Magnetic moments of W4FeNiP6 (C2/m)

The starting structure is that of W2NiP3 (C2/m), with the Ni on one of its sites replaced by Fe.

VASP relaxed the atoms and the lattice in PBE, with PBE PAW potentials (P, Fe_pv, Ni_pv, W_sv), a 520 eV cutoff, Gaussian smearing of 0.1 eV and 8×8×3 k-points along the computed cell's own vectors. The spins are collinear and spin–orbit coupling is left out, so no moment has an orbital part. An atom's moment is the part within a sphere round it, so the atoms' moments needn't add up to the cell's.

Computing times, on virtual CPUs of a shared server
Method | k-points | Work | Runs | Total CPU time
PBE (VASP) | 8×8×3 | 1 cell of 12 atoms, relaxed | 8 | 9.1 h
A total includes any relaxation, mostly from another method's geometry, and further runs for band edges, spin states, other properties or references, whose cells and meshes can differ.

A machine-learned potential finds that the relaxed structure, once disturbed, distorts and gains about 22 meV per atom or more. The PBE formation energy is against the pure elements, each relaxed by the same method, and has no fitted corrections. In a test on known compounds, such values lay typically 0.05 eV per atom from measured enthalpies, and over 0.18 in one case of ten. It doesn't show whether the crystal is stable against other compounds.

The crystal is monoclinic, C2/m (No. 12), with a = 12.557 Å, b = 3.275 Å, c = 8.433 Å, β = 103.3°. These and the sites are of the conventional cell, and the computed one has 12 atoms.

Element | Site | Position | Spin moment in PBE (μB)
P | 4i | 0.3770, 0, 0.4300 | 0.00
P | 4i | 0.6751, 0, 0.1563 | 0.00
P | 4i | 0.0237, 0, 0.7937 | 0.00
Fe | 2c | 0, 0, 1/2 | 0.00
Ni | 2b | 0, 1/2, 0 | 0.00
W | 4i | 0.1768, 0, 0.3795 | 0.00
W | 4i | 0.3182, 0, 0.1291 | 0.00

Property | Method and value
Net spin moment of the 12-atom cell | PBE gives 0.00 μB
Formation energy | PBE gives −0.398 eV/atom
Volume | PBE gives 14.06 Å³ per atom

In PBE the state given has no atom with a moment of 0.1 μB or more, and no gap or one of under 0.1 eV. Its spins started with sizes of 3 μB on Fe and 1.5 μB on Ni. The crystal was first relaxed from a start with parallel spins, and two other patterns of signs were then tried at that geometry. Both ended with much the same moments as the first. An order that wasn't tried may lie lower. The relaxation kept the symmetry of the atoms and their starting spins. Any distortions of under 0.02 Å were then averaged out.